Relaxed structures: ScInPbCl6

In ScInPbCl6, every Sc atom was replaced by As, Y or Lu. Each began in the structure of ScInPbCl6, and the atoms and the lattice relaxed within its symmetry.

AsInPbCl6 (P312), unstable to distortion according to a learned potential, relaxed in PBEsol (VASP):
{"group": "P312", "cell": {"a": 6.961, "c": 6.583}, "sites": [["As", "1c", "1/3", "2/3", 0], ["Cl", "6l", 0.0462, 0.3746, 0.2252], ["In", "1f", "2/3", "1/3", 0.5], ["Pb", "1a", 0, 0, 0]]}

AsInPbCl6 (P312), unstable to distortion according to a learned potential, relaxed in r2SCAN (VASP):
{"group": "P312", "cell": {"a": 7.043, "c": 6.647}, "sites": [["As", "1c", "1/3", "2/3", 0], ["Cl", "6l", 0.0487, 0.3752, 0.2237], ["In", "1f", "2/3", "1/3", 0.5], ["Pb", "1a", 0, 0, 0]]}

YInPbCl6 (P312), relaxed in PBEsol (VASP):
{"group": "P312", "cell": {"a": 7.193, "c": 6.487}, "sites": [["Cl", "6l", 0.0434, 0.3586, 0.2325], ["In", "1f", "2/3", "1/3", 0.5], ["Pb", "1a", 0, 0, 0], ["Y", "1c", "1/3", "2/3", 0]]}

YInPbCl6 (P312), relaxed in r2SCAN (VASP):
{"group": "P312", "cell": {"a": 7.285, "c": 6.537}, "sites": [["Cl", "6l", 0.0457, 0.3588, 0.2322], ["In", "1f", "2/3", "1/3", 0.5], ["Pb", "1a", 0, 0, 0], ["Y", "1c", "1/3", "2/3", 0]]}

LuInPbCl6 (P312), relaxed in PBEsol (VASP):
{"group": "P312", "cell": {"a": 7.137, "c": 6.494}, "sites": [["Cl", "6l", 0.0467, 0.3637, 0.2299], ["In", "1f", "2/3", "1/3", 0.5], ["Lu", "1c", "1/3", "2/3", 0], ["Pb", "1a", 0, 0, 0]]}

LuInPbCl6 (P312), relaxed in r2SCAN (VASP):
{"group": "P312", "cell": {"a": 7.228, "c": 6.532}, "sites": [["Cl", "6l", 0.0493, 0.3642, 0.2298], ["In", "1f", "2/3", "1/3", 0.5], ["Lu", "1c", "1/3", "2/3", 0], ["Pb", "1a", 0, 0, 0]]}

AsInPbCl6 (P312), held on the lattice of ScInPbCl6, relaxed in HSE06 (VASP):
{"group": "P312", "cell": {"a": 7.129, "c": 6.764}, "sites": [["As", "1c", "1/3", "2/3", 0], ["Cl", "6l", 0.0531, 0.3764, 0.2165], ["In", "1f", "2/3", "1/3", 0.5], ["Pb", "1a", 0, 0, 0]]}

AsInPbCl6 (P312), held on the lattice of ScInPbCl6, relaxed in PBEsol (VASP):
{"group": "P312", "cell": {"a": 7.028, "c": 6.451}, "sites": [["As", "1c", "1/3", "2/3", 0], ["Cl", "6l", 0.0488, 0.3745, 0.2279], ["In", "1f", "2/3", "1/3", 0.5], ["Pb", "1a", 0, 0, 0]]}

AsInPbCl6 (P312), held on the lattice of ScInPbCl6, relaxed in r2SCAN (VASP):
{"group": "P312", "cell": {"a": 7.112, "c": 6.527}, "sites": [["As", "1c", "1/3", "2/3", 0], ["Cl", "6l", 0.0514, 0.3752, 0.226], ["In", "1f", "2/3", "1/3", 0.5], ["Pb", "1a", 0, 0, 0]]}
